Relaxed structures: Gd2MoO6

Hydrostatic pressure was applied to Gd2MoO6. The atoms and the lattice relaxed at each pressure.

Gd2MoO6 (I-42m), at 4 GPa, spin-polarized, relaxed in PBEsol (VASP):
{"group": "I-42m", "cell": {"a": 4.053, "c": 15.44}, "sites": [["Gd", "4e", 0, 0, 0.317], ["Mo", "2a", 0, 0, 0], ["O", "4d", 0, 0.5, 0.25], ["O", "8i", 0.2436, 0.2436, 0.9303]]}

Gd2MoO6 (I-42m), at 8 GPa, spin-polarized, relaxed in PBEsol (VASP):
{"group": "I-42m", "cell": {"a": 4.008, "c": 15.37}, "sites": [["Gd", "4e", 0, 0, 0.3172], ["Mo", "2a", 0, 0, 0], ["O", "4d", 0, 0.5, 0.25], ["O", "8i", 0.2459, 0.2459, 0.9304]]}

Gd2MoO6 (I-42m), at 12 GPa, spin-polarized, relaxed in PBEsol (VASP):
{"group": "I-42m", "cell": {"a": 3.968, "c": 15.317}, "sites": [["Gd", "4e", 0, 0, 0.3173], ["Mo", "2a", 0, 0, 0], ["O", "4d", 0, 0.5, 0.25], ["O", "8i", 0.248, 0.248, 0.9305]]}

Gd2MoO6 (I-42m), at 16 GPa, spin-polarized, relaxed in PBEsol (VASP):
{"group": "I-42m", "cell": {"a": 3.93, "c": 15.277}, "sites": [["Gd", "4e", 0, 0, 0.3175], ["Mo", "2a", 0, 0, 0], ["O", "4d", 0, 0.5, 0.25], ["O", "8i", 0.2499, 0.2499, 0.9306]]}
